Relaxed structures: CaPd5

In CaPd5, every Pd atom was replaced by Zn or Pt. Each began in the structure of CaPd5, and the atoms and the lattice relaxed within its symmetry.

CaPt5 (P6/mmm), relaxed in PBEsol (VASP):
{"group": "P6/mmm", "cell": {"a": 5.311, "c": 4.376}, "sites": [["Ca", "1a", 0, 0, 0], ["Pt", "2c", "1/3", "2/3", 0], ["Pt", "3g", 0, 0.5, 0.5]]}

CaPt5 (P6/mmm), relaxed in LDA (ABINIT):
{"group": "P6/mmm", "cell": {"a": 5.266, "c": 4.348}, "sites": [["Ca", "1a", 0, 0, 0], ["Pt", "2c", "1/3", "2/3", 0], ["Pt", "3g", 0, 0.5, 0.5]]}

CaZn5 (P6/mmm), held on the lattice of CaPd5, relaxed in PBEsol (VASP):
{"group": "P6/mmm", "cell": {"a": 5.256, "c": 4.382}, "sites": [["Ca", "1a", 0, 0, 0], ["Zn", "2c", "1/3", "2/3", 0], ["Zn", "3g", 0, 0.5, 0.5]]}

CaZn5 (P6/mmm), held on the lattice of CaPd5, relaxed in LDA (ABINIT):
{"group": "P6/mmm", "cell": {"a": 5.199, "c": 4.344}, "sites": [["Ca", "1a", 0, 0, 0], ["Zn", "2c", "1/3", "2/3", 0], ["Zn", "3g", 0, 0.5, 0.5]]}
